Relaxed structures: SnGeSb4Te8

The amount of Pb in a sheet of SnGeSb4Te8 was varied, by putting it in place of one Sb atom (site 3 of 4) in cells of 28 and 14 atoms. In each cell the atoms and the in-plane lattice relaxed.

A sheet of SnGeSb4Te8, relaxed in LDA:
14
Lattice="4.1998 0 0 0 7.2924 0 0 0 24.3479" pbc="T T F"
Te 2.1 3.511 6.694
Te 0 0.111 6.783
Ge 2.1 1.224 8.221
Sn 0 4.845 8.207
Te 0 2.403 10.341
Te 2.1 6.096 10.363
Sb 0 0.003 12.099
Sb 2.1 3.644 12.061
Te 2.1 1.221 14.046
Te 0 4.854 14.033
Sb 0 2.441 16.013
Sb 2.1 6.09 16.006
Te 0 0.007 17.691
Te 2.1 3.657 17.693

Pb substituting for Sb (site 3 of 4) in a sheet of SnGeSb4Te8, 12.5% Pb, relaxed in LDA:
28
Lattice="4.1897 7.3195 0 -8.3794 0 0 0 0 24.3479" pbc="T T F"
Te -6.285 3.506 6.731
Te -2.095 3.491 6.728
Te -4.187 0.105 6.787
Te -0.002 0.105 6.787
Sn -4.187 4.868 8.203
Sn -0.002 4.868 8.203
Ge -6.285 1.205 8.259
Ge -2.095 1.198 8.25
Te -4.194 2.403 10.308
Te 0.004 2.403 10.308
Te -2.095 6.119 10.316
Te 2.095 6.109 10.336
Sb -6.285 3.647 12.046
Sb -2.095 3.648 12.079
Sb -4.188 7.318 12.098
Sb -0.002 7.318 12.098
Te -6.285 1.24 14.026
Te -2.095 1.27 13.964
Te -4.161 4.862 13.959
Te -0.028 4.862 13.959
Sb -2.095 6.143 16.026
Pb 2.095 6.109 16.031
Sb -4.213 2.453 16.056
Sb 0.023 2.453 16.056
Te -8.294 0.075 17.723
Te -4.275 0.075 17.723
Te -6.285 3.593 17.743
Te -2.095 3.701 17.697

Pb substituting for Sb (site 3 of 4) in a sheet of SnGeSb4Te8, 25% Pb, relaxed in LDA:
14
Lattice="4.1841 0 0 0 7.2978 0 0 0 24.3479" pbc="T T F"
Te 2.092 3.525 6.707
Te 0 0.126 6.759
Ge 2.092 1.223 8.234
Sn 0 4.882 8.202
Te 0 2.381 10.248
Te 2.092 6.116 10.281
Sb 2.092 3.646 12.009
Sb 0 0.003 12.134
Te 0 4.823 13.875
Te 2.092 1.286 13.956
Pb 2.092 6.084 16.06
Sb 0 2.392 16.175
Te 0 0.079 17.812
Te 2.092 3.573 17.802
